Computed properties of NaAgC2 (P42/mmc)

This crystal was derived from CsAgC2 (P42/mmc) by replacing Cs by Na.

The geometry is from PBEsol (GPAW, 500 eV cutoff) under symmetry constraints. Single-point runs followed with the hybrid HSE06 (Quantum ESPRESSO). Values from the machine-learned potential PET-OMAD-S follow a separate relaxation.

Computing times, on virtual CPUs of a shared Intel Xeon server
Method | k-points | One run
PBEsol (GPAW) | 6×6×4 | 1.8 min on 2 CPUs
r2SCAN (VASP) | 6×6×4 | not given
TASK (VASP) | 6×6×4 | not given
DD-PBE0 (VASP) | 4×4×2 | not given
HSE06 (Quantum ESPRESSO) | 4×4×2 | not given
PET-OMAD-S | n/a | under 1 s on 1 CPU
One run is the wall time to compute the 8-atom cell from scratch, at fixed geometry with those k-points, plus any analysis of its bands, orbitals and charges, which differs between methods. One run of DD-PBE0 (VASP) leaves out the run for its permittivity.

The cell's proportions changed by 32% as it relaxed. A machine-learned potential finds that this structure, once disturbed, distorts and gains at least 55 meV per atom. The formation energy's elemental references include diamond-cubic C.

Property | Method and value
Band gap (eV) | PBEsol gives 1.47, HSE06 gives 2.54
Formation energy (eV/atom) | PBEsol gives 0.620, PET-OMAD-S gives 0.631
Volume per atom (Å³) | PBEsol gives 21.24, PET-OMAD-S gives 21.19
Harmonic-mean electron mass (m_e) | PBEsol gives 0.275

In PBEsol the gap is indirect; the valence edge is mainly Ag d and Ag s; the conduction edge is mainly Ag p and C p. r2SCAN in the program VASP disagrees on the formation energy, giving 0.452 eV/atom. The hybrid DD-PBE0 in the program VASP disagrees on the band gap, giving 3.21 eV. TASK in the program GPAW has no result, as it didn't converge within the allowed steps.

At 0 K, PBEsol finds it unstable, with imaginary vibration at the zone centre (down to 81i cm⁻¹). In PBEsol it is unstable against its elements.

data_NaAgC2
_symmetry_space_group_name_H-M 'P42/mmc'
_symmetry_Int_Tables_number 131
_cell_length_a 5.166
_cell_length_b 5.166
_cell_length_c 6.367
_cell_angle_alpha 90
_cell_angle_beta 90
_cell_angle_gamma 90
loop_
_atom_site_label
_atom_site_fract_x
_atom_site_fract_y
_atom_site_fract_z
C1 0.5 0.1205 0
Ag1 0.5 0.5 0
Na1 0 0 0.25